Relaxed structures: Ir2ZnAl

The Al and Zn atoms of Ir2ZnAl were arranged in different patterns on the sites that they share. All patterns used one cell of 16 atoms with 8 of these sites, and the atoms and the lattice relaxed.

Ir2ZnAl (Fm-3m), relaxed in r2SCAN (VASP):
{"group": "Fm-3m", "cell": {"a": 5.999}, "sites": [["Al", "4b", 0, 0, 0.5], ["Ir", "8c", 0.25, 0.25, 0.25], ["Zn", "4a", 0, 0, 0]]}

Ir2ZnAl (Fm-3m), relaxed in PBEsol (Quantum ESPRESSO):
{"group": "Fm-3m", "cell": {"a": 5.976}, "sites": [["Al", "4b", 0, 0, 0.5], ["Ir", "8c", 0.25, 0.25, 0.25], ["Zn", "4a", 0, 0, 0]]}

Ir2ZnAl (Fm-3m), relaxed in GAM (VASP):
{"group": "Fm-3m", "cell": {"a": 6.033}, "sites": [["Al", "4b", 0, 0, 0.5], ["Ir", "8c", 0.25, 0.25, 0.25], ["Zn", "4a", 0, 0, 0]]}

Ir2ZnAl (P4/mmm), relaxed in r2SCAN (VASP):
{"group": "P4/mmm", "cell": {"a": 4.243, "c": 3.0}, "sites": [["Al", "1a", 0, 0, 0], ["Ir", "2e", 0, 0.5, 0.5], ["Zn", "1c", 0.5, 0.5, 0]]}

Ir2ZnAl (P4/mmm), relaxed in GAM (VASP):
{"group": "P4/mmm", "cell": {"a": 4.269, "c": 3.016}, "sites": [["Al", "1a", 0, 0, 0], ["Ir", "2e", 0, 0.5, 0.5], ["Zn", "1c", 0.5, 0.5, 0]]}

Ir2ZnAl (Pm-3m), relaxed in PBEsol (Quantum ESPRESSO):
{"group": "Pm-3m", "cell": {"a": 5.975}, "sites": [["Al", "1b", 0.5, 0.5, 0.5], ["Al", "3c", 0, 0.5, 0.5], ["Ir", "8g", 0.252, 0.252, 0.252], ["Zn", "1a", 0, 0, 0], ["Zn", "3d", 0, 0, 0.5]]}

Ir2ZnAl (Pm-3m), relaxed in GAM (VASP):
{"group": "Pm-3m", "cell": {"a": 6.034}, "sites": [["Al", "1b", 0.5, 0.5, 0.5], ["Al", "3c", 0, 0.5, 0.5], ["Ir", "8g", 0.253, 0.253, 0.253], ["Zn", "1a", 0, 0, 0], ["Zn", "3d", 0, 0, 0.5]]}

Ir2ZnAl (P42/mmc), relaxed in PBEsol (Quantum ESPRESSO):
{"group": "P4_2/mmc", "cell": {"a": 5.978, "c": 5.971}, "sites": [["Al", "2b", 0.5, 0.5, 0], ["Al", "2c", 0, 0.5, 0], ["Ir", "8n", 0.252, 0.252, 0.25], ["Zn", "2a", 0, 0, 0], ["Zn", "2d", 0, 0.5, 0.5]]}

Ir2ZnAl (P42/mmc), relaxed in GAM (VASP):
{"group": "P4_2/mmc", "cell": {"a": 6.038, "c": 6.029}, "sites": [["Al", "2b", 0.5, 0.5, 0], ["Al", "2c", 0, 0.5, 0], ["Ir", "8n", 0.253, 0.253, 0.25], ["Zn", "2a", 0, 0, 0], ["Zn", "2d", 0, 0.5, 0.5]]}
